Orthorhombic MgCrAlO4 from first principles

MgCrAlO4 was derived from MgFeAlO4 (Imma) by replacing Fe by Cr.

How was it computed?
We optimised the atoms and lattice with plane-wave PBEsol, keeping the symmetry. For comparison we relaxed it with the machine-learned potential PET-OMat-S and r2SCAN.

Computing times, on virtual CPUs of a shared AMD EPYC server
Method | k-points | One run
PBEsol | 8×8×8 | 82 s on 1 CPU
r2SCAN | 8×8×8 | 80 s on 1 CPU
HSE06 | 8×8×8 | 51 s on 16 CPUs
PET-OMat-S | n/a | under 1 s on 1 CPU
PBEsol+DMFT (w2dynamics) | 8×8×8 | not given
One run is the wall time to compute the 14-atom cell from scratch, at fixed geometry with those k-points, plus any analysis of its bands, orbitals and charges, which differs between methods. DMFT's k-points and times are for primitive cells, which can have fewer atoms, and one run covers its bands and all the iterations of its loop.

PBEsol often misses the gap of magnetic compounds like this one. The density of states is a broadened average over interpolated bands, and can be 20% or more from the value at the Fermi level itself. Bulk MgCrAlO4 was computed with parallel spins. At its relaxed geometry under PBEsol, the lower of two antiparallel starts ends about 30 meV per magnetic atom higher, and no other order was tried.

Where are the atoms?
The crystal is orthorhombic, Imma (No. 74), with a = 5.688 Å, b = 5.698 Å, c = 8.493 Å. Its sites are O 8h (0, 0.018, 0.242), 8i (0.252, 1/4, 0.027); Mg 4a (0, 0, 0); Al 4c (1/4, 1/4, 1/4); Cr 4e (0, 1/4, 0.616).

What is known of its stability?
At 0 K, PBEsol finds no imaginary vibration at the zone centre, though r2SCAN finds it unstable against strain.

What does the calculation predict?
Property | PBEsol | PET-OMat-S | r2SCAN
Formation energy (eV/atom) | −2.414 | n/a | −2.688
Spin moment per atom (μB) | 0.43 | n/a | 0.43
Volume per atom (Å³) | 9.83 | 10.29 | 9.82
Bulk modulus (GPa) | 184 | 158 | n/a
Density of states within 0.4 eV of E_F (states/eV per atom) | 0.29 | n/a | n/a
Shear modulus (GPa) | 54 | 71 | n/a
Debye temperature from elasticity (K) | 572 | 659 | n/a

It has no band gap in PBEsol, and the states at the Fermi level are mainly Cr d. Dynamical mean-field theory (PBEsol+DMFT in w2dynamics; U = 5.7 eV and J = 0.7 eV on Cr d; a static U of 8 eV on O p) describes the paramagnet at 600 K. Such results depend on U and J, and a gap is typically 0.6 eV off. The paramagnet is an insulator, whose states are 77% Cr d just below the gap and 80% just above. It has a gap of about 0.9 eV and unscreened d moments of up to 2.9 μB.